Relaxed structures from a DFT study of a vacancy on O's site in HfO2 (P21/c); threefold O site

They can include metastable forms, forms that only their symmetry keeps from distorting, and reference structures, such as a clean host or a free molecule. Many lattices were held, and may come from another functional.

A supercell with the defect (24 Hf and 47 O atoms, charge +2), relaxed in r2SCAN:
71
Lattice="5.95 -5.1583 -5.2013 5.95 5.1583 -5.2013 9.3195 0 5.1823" pbc="T T T"
Hf 12.741 0.128 -9.024
O 11.557 1.304 -7.78
O 11.768 -1.31 -7.711
O 8.501 0.904 -6.992
Hf 15.453 -0.298 -6.673
Hf 10.175 -0.23 -6.689
Hf 7.25 -2.778 -6.264
Hf 7.272 2.365 -6.3
O 8.981 -1.72 -5.998
O 14.059 -1.587 -5.982
O 8.942 3.51 -5.931
O 15.932 1.215 -5.325
O 10.728 1.302 -5.27
O 6.199 -1.256 -5.073
O 16.436 -1.286 -5.085
O 11.286 -1.237 -5.107
O 6.176 3.89 -5.143
O 13.186 1.521 -4.637
O 7.956 1.778 -4.354
O 7.981 -3.453 -4.329
Hf 14.815 2.74 -4.166
Hf 9.699 -2.367 -4.113
Hf 14.821 -2.357 -4.117
Hf 9.653 2.798 -4.079
Hf 6.826 0.225 -3.677
Hf 11.925 0.194 -3.699
Hf 17.068 0.212 -3.674
O 13.62 -0.922 -3.369
O 18.783 -0.856 -3.393
O 8.557 -0.825 -3.437
O 8.516 4.401 -3.261
O 10.334 -3.849 -2.696
O 5.258 1.35 -2.702
O 10.361 1.314 -2.704
O 15.481 1.314 -2.745
O 5.712 -1.278 -2.483
O 10.86 -1.339 -2.502
O 15.969 -1.325 -2.496
O 10.881 3.797 -2.488
O 12.727 0.912 -1.888
O 12.666 -4.279 -1.842
O 2.447 0.883 -1.792
O 7.573 0.863 -1.782
Hf 4.145 -0.155 -1.525
Hf 9.282 -0.221 -1.543
Hf 14.399 -0.217 -1.542
Hf 11.519 -2.775 -1.085
Hf 11.529 2.303 -1.083
Hf 6.423 2.386 -1.092
Hf 6.275 -2.62 -0.985
O 8.129 -1.835 -0.922
O 13.202 -1.671 -0.762
O 13.191 3.452 -0.81
O 14.989 -3.924 -0.129
O 9.931 1.233 -0.121
O 4.847 1.275 -0.106
O 15.035 1.25 -0.141
O 10.384 -1.281 0.092
O 5.308 -1.23 0.128
O 12.288 -3.462 0.795
O 7.172 1.718 0.771
O 12.257 1.662 0.779
Hf 13.959 -2.338 1.074
Hf 13.936 2.77 1.056
Hf 11.028 0.197 1.506
Hf 5.995 0.267 1.496
O 7.649 -0.935 1.731
O 12.735 -0.892 1.811
O 9.476 1.327 2.477
O 9.972 -1.342 2.677
Hf 8.406 -0.234 3.627

A supercell with the defect (48 Hf and 95 O atoms, charge +2), relaxed in r2SCAN:
143
Lattice="-4.2297 10.3166 -5.1886 -4.2297 -10.3166 -5.1886 -6.8102 0 10.3962" pbc="T T T"
Hf -7.607 0.118 -9.003
O -8.785 1.293 -7.762
O -8.601 -1.326 -7.693
O -6.818 -4.264 -6.983
Hf -10.192 -0.224 -6.684
Hf -7.99 -2.782 -6.267
Hf -8.124 2.53 -6.168
O -6.267 3.302 -6.106
O -6.316 -1.568 -5.959
O -4.498 -9.082 -5.293
O -4.477 -3.906 -5.292
O -4.462 1.208 -5.307
O -9.606 1.274 -5.265
O -4.475 6.393 -5.305
O -9.073 -1.241 -5.077
O -7.189 1.559 -4.573
O -7.248 -3.431 -4.401
O -7.28 6.889 -4.36
Hf -5.542 -7.496 -4.113
Hf -10.647 -2.361 -4.097
Hf -5.554 -2.349 -4.093
Hf -5.541 2.757 -4.13
Hf -5.567 7.924 -4.116
Hf -8.445 -4.925 -3.685
Hf -3.348 -4.94 -3.662
Hf -8.44 0.203 -3.66
Hf -3.327 0.22 -3.657
Hf -3.349 5.368 -3.672
Hf -8.44 5.39 -3.639
O -6.73 -6.002 -3.41
O -11.813 -0.862 -3.376
O -6.742 -0.894 -3.351
O -6.74 4.24 -3.437
O -10.008 -3.819 -2.696
O -4.916 -3.805 -2.692
O -10.001 1.329 -2.679
O -4.908 1.337 -2.711
O -4.912 6.484 -2.706
O -4.47 -6.453 -2.481
O -9.509 -1.317 -2.465
O -4.413 -1.314 -2.483
O -9.506 3.831 -2.474
O -4.408 3.832 -2.487
O -7.713 -4.261 -1.796
O -7.66 0.922 -1.832
O -2.609 0.86 -1.782
O -7.681 6.019 -1.789
O -2.636 -4.35 -1.746
O -12.804 0.854 -1.747
Hf -6.034 -5.326 -1.52
Hf -11.078 -0.202 -1.491
Hf -5.978 -0.21 -1.504
Hf -5.969 4.937 -1.518
Hf -8.876 -2.769 -1.054
Hf -3.787 -2.792 -1.074
Hf -8.858 2.377 -1.067
Hf -3.768 2.374 -1.071
Hf -8.861 7.525 -1.067
O -7.143 -6.864 -0.789
O -7.165 -1.686 -0.772
O -2.06 -1.744 -0.825
O -7.144 3.456 -0.792
O -2.045 3.451 -0.783
O -7.135 8.604 -0.808
O -12.274 -1.679 -0.74
O -10.453 -3.88 -0.085
O -5.35 -3.911 -0.09
O -10.418 1.257 -0.085
O -5.308 1.257 -0.098
O -10.422 6.404 -0.09
O -5.327 6.416 -0.116
O -9.93 -6.394 0.119
O -4.852 -6.401 0.13
O -4.836 -1.252 0.118
O -9.954 -1.241 0.142
O -9.934 3.903 0.126
O -4.836 3.914 0.109
O -8.148 -8.593 0.832
O -13.235 -3.41 0.841
O -8.129 -3.437 0.827
O -8.101 1.711 0.808
O -2.993 1.719 0.826
O -8.121 6.876 0.815
O -13.234 1.696 0.898
Hf -6.458 -7.533 1.119
Hf -11.517 -2.366 1.1
Hf -6.409 -2.358 1.097
Hf -11.507 2.78 1.103
Hf -6.392 2.802 1.089
Hf -9.296 -4.941 1.528
Hf -9.262 0.23 1.515
Hf -4.185 0.217 1.524
Hf -9.285 5.362 1.525
O -7.584 -6.013 1.811
O -7.568 -0.853 1.807
O -2.428 -0.823 1.782
O -12.664 4.312 1.785
O -7.571 4.292 1.804
O -12.691 -0.779 1.94
O -10.855 -3.829 2.505
O -5.772 -3.825 2.513
O -10.879 1.297 2.52
O -5.746 1.33 2.5
O -10.863 6.461 2.505
O -10.367 -6.494 2.726
O -10.322 -1.366 2.733
O -5.254 -1.32 2.713
O -10.363 3.81 2.715
O -5.262 3.838 2.71
O -10.364 8.968 2.708
O -8.557 -4.341 3.436
O -8.567 0.847 3.425
O -3.412 0.891 3.401
O -8.547 6.019 3.417
Hf -11.924 -5.36 3.688
Hf -6.831 -5.387 3.702
Hf -11.712 -0.306 3.734
Hf -6.829 -0.216 3.691
Hf -11.934 4.931 3.673
Hf -6.827 4.949 3.684
Hf -9.729 -7.945 4.134
Hf -9.675 -2.848 4.148
Hf -9.702 2.375 4.128
Hf -4.631 2.369 4.115
Hf -9.722 7.498 4.11
O -8.004 -6.91 4.404
O -7.984 -1.742 4.392
O -8.002 3.444 4.396
O -6.202 1.255 5.091
O -10.786 -6.412 5.329
O -10.743 -1.285 5.323
O -5.692 -1.249 5.308
O -10.834 3.889 5.312
O -10.814 9.042 5.267
O -8.978 -3.442 6.041
O -8.996 1.741 6.026
Hf -7.25 -2.376 6.283
Hf -7.264 2.797 6.287
Hf -5.075 0.207 6.725
O -8.427 -0.854 6.976
O -8.439 4.307 6.993
O -6.636 1.325 7.696
Hf -7.717 -0.226 8.85

A supercell with the defect (24 Hf and 47 O atoms, charge +2), relaxed in HSE06:
71
Lattice="5.9533 -5.1465 -5.1997 5.9533 5.1465 -5.1997 9.3196 0 5.1751" pbc="T T T"
Hf 12.751 0.126 -9.023
O 11.58 1.301 -7.776
O 11.767 -1.306 -7.71
O 8.519 0.917 -7.004
Hf 15.461 -0.3 -6.669
Hf 10.181 -0.23 -6.689
Hf 7.257 -2.771 -6.26
Hf 7.28 2.361 -6.296
O 8.979 -1.702 -5.984
O 14.063 -1.577 -5.971
O 8.938 3.518 -5.914
O 15.944 1.214 -5.327
O 10.741 1.304 -5.27
O 6.196 -1.255 -5.07
O 16.437 -1.286 -5.085
O 11.286 -1.234 -5.107
O 6.173 3.88 -5.14
O 13.197 1.51 -4.65
O 7.971 1.761 -4.367
O 7.995 -3.456 -4.341
Hf 14.818 2.735 -4.169
Hf 9.705 -2.361 -4.116
Hf 14.826 -2.353 -4.12
Hf 9.658 2.793 -4.08
Hf 6.833 0.225 -3.674
Hf 11.935 0.195 -3.699
Hf 17.078 0.212 -3.675
O 13.62 -0.929 -3.36
O 18.781 -0.867 -3.384
O 8.552 -0.838 -3.422
O 8.515 4.385 -3.247
O 10.344 -3.842 -2.697
O 5.27 1.345 -2.703
O 10.375 1.308 -2.706
O 15.496 1.31 -2.748
O 5.706 -1.274 -2.481
O 10.859 -1.334 -2.504
O 15.968 -1.32 -2.498
O 10.879 3.788 -2.487
O 12.678 -4.257 -1.856
O 12.743 0.924 -1.906
O 2.459 0.896 -1.806
O 7.586 0.875 -1.797
Hf 4.146 -0.153 -1.527
Hf 9.287 -0.22 -1.546
Hf 14.403 -0.215 -1.548
Hf 11.525 -2.768 -1.086
Hf 11.536 2.297 -1.084
Hf 6.43 2.382 -1.091
Hf 6.277 -2.611 -0.982
O 8.123 -1.815 -0.906
O 13.199 -1.653 -0.753
O 13.188 3.456 -0.801
O 15.003 -3.914 -0.134
O 9.944 1.232 -0.124
O 15.049 1.249 -0.147
O 4.858 1.276 -0.108
O 10.382 -1.28 0.09
O 5.303 -1.227 0.128
O 12.301 -3.466 0.776
O 12.272 1.643 0.76
O 7.182 1.703 0.757
Hf 13.939 2.762 1.049
Hf 13.96 -2.33 1.065
Hf 11.033 0.196 1.503
Hf 5.998 0.267 1.496
O 7.644 -0.941 1.741
O 12.729 -0.904 1.821
O 9.486 1.323 2.472
O 9.967 -1.337 2.673
Hf 8.405 -0.233 3.62

A supercell with the defect (24 Hf and 47 O atoms, charge +2), relaxed in PBEsol:
71
Lattice="5.9388 -5.1564 -5.1834 5.9388 5.1564 -5.1834 9.2859 0 5.1461" pbc="T T T"
Hf 12.71 0.136 -8.995
O 11.522 1.306 -7.753
O 11.752 -1.308 -7.695
O 8.474 0.883 -6.95
Hf 15.424 -0.299 -6.663
Hf 10.159 -0.233 -6.67
Hf 7.253 2.357 -6.277
Hf 7.232 -2.784 -6.242
O 8.972 -1.737 -5.997
O 14.033 -1.595 -5.984
O 8.937 3.483 -5.934
O 15.885 1.213 -5.308
O 10.706 1.297 -5.251
O 6.194 -1.253 -5.063
O 16.407 -1.284 -5.086
O 11.267 -1.237 -5.1
O 6.172 3.893 -5.136
O 13.151 1.541 -4.606
O 7.956 -3.436 -4.306
O 7.93 1.793 -4.328
Hf 14.786 2.748 -4.162
Hf 9.681 -2.36 -4.106
Hf 14.793 -2.348 -4.117
Hf 9.635 2.804 -4.072
Hf 6.806 0.23 -3.665
Hf 11.89 0.2 -3.691
Hf 17.017 0.218 -3.675
O 13.594 -0.903 -3.384
O 8.544 -0.809 -3.445
O 18.744 -0.833 -3.417
O 8.505 4.41 -3.271
O 10.306 -3.844 -2.689
O 10.33 1.317 -2.697
O 15.433 1.316 -2.739
O 5.243 1.354 -2.685
O 5.71 -1.279 -2.485
O 10.837 -1.341 -2.511
O 15.933 -1.327 -2.512
O 10.863 3.795 -2.497
O 12.681 0.887 -1.869
O 12.624 -4.295 -1.83
O 7.548 0.849 -1.767
O 2.433 0.859 -1.767
Hf 14.366 -0.224 -1.55
Hf 4.144 -0.161 -1.522
Hf 9.264 -0.226 -1.546
Hf 11.483 -2.779 -1.092
Hf 11.492 2.299 -1.088
Hf 6.403 2.381 -1.092
Hf 6.259 -2.622 -0.984
O 8.117 -1.849 -0.939
O 13.177 -1.692 -0.791
O 13.165 3.432 -0.837
O 14.938 -3.923 -0.141
O 9.898 1.233 -0.125
O 14.986 1.248 -0.148
O 4.831 1.275 -0.104
O 10.363 -1.276 0.071
O 5.294 -1.223 0.115
O 12.241 -3.44 0.795
O 7.148 1.734 0.774
O 12.212 1.685 0.784
Hf 13.903 2.777 1.035
Hf 13.925 -2.335 1.054
Hf 10.993 0.203 1.487
Hf 5.974 0.274 1.483
O 7.634 -0.917 1.701
O 12.711 -0.87 1.768
O 9.443 1.331 2.462
O 9.949 -1.345 2.642
Hf 8.385 -0.239 3.597
